Relaxed structures: TiSiC2

Biaxial strain was applied to TiSiC2 in the (11-20) plane. Positive strain is tensile. Indices refer to the conventional cell of the ordered crystal (P3m1). The atoms and the rest of the lattice relaxed, so that the only stress is the imposed one.

TiSiC2 (P3m1), -0.8% biaxial strain in the (11-20) plane, relaxed in PBEsol (GPAW):
{"group": "Cm", "cell": {"a": 5.578, "b": 3.268, "c": 5.012, "beta": 90.0}, "sites": [["C", "2a", 0.168, 0.5, 0.3704], ["C", "2a", 0.3324, 0, 0.9021], ["Si", "2a", 0.1668, 0.5, 0.9956], ["Ti", "2a", 0.3328, 0, 0.4819]]}

TiSiC2 (P3m1), +0.8% biaxial strain in the (11-20) plane, relaxed in PBEsol (GPAW):
{"group": "Cm", "cell": {"a": 5.668, "b": 3.227, "c": 5.093, "beta": 90.0}, "sites": [["C", "2a", 0.1659, 0.5, 0.0996], ["C", "2a", 0.3345, 0, 0.632], ["Si", "2a", 0.3334, 0, 0.0028], ["Ti", "2a", 0.1661, 0.5, 0.5155]]}

TiSiC2 (P3m1), +1.6% biaxial strain in the (11-20) plane, relaxed in PBEsol (GPAW):
{"group": "Cm", "cell": {"a": 5.713, "b": 3.209, "c": 5.134, "beta": 90.0}, "sites": [["C", "2a", 0.1653, 0.5, 0.1004], ["C", "2a", 0.3356, 0, 0.6331], ["Si", "2a", 0.3335, 0, 0.0021], ["Ti", "2a", 0.1656, 0.5, 0.5144]]}

TiSiC2 (P3m1), +1.6% biaxial strain in the (11-20) plane, other dimensions held, relaxed in PBEsol (GPAW):
{"group": "Cm", "cell": {"a": 5.713, "b": 3.246, "c": 5.134, "beta": 90.0}, "sites": [["C", "2a", 0.1659, 0.5, 0.1002], ["C", "2a", 0.3346, 0, 0.6322], ["Si", "2a", 0.3334, 0, 0.002], ["Ti", "2a", 0.1661, 0.5, 0.5155]]}
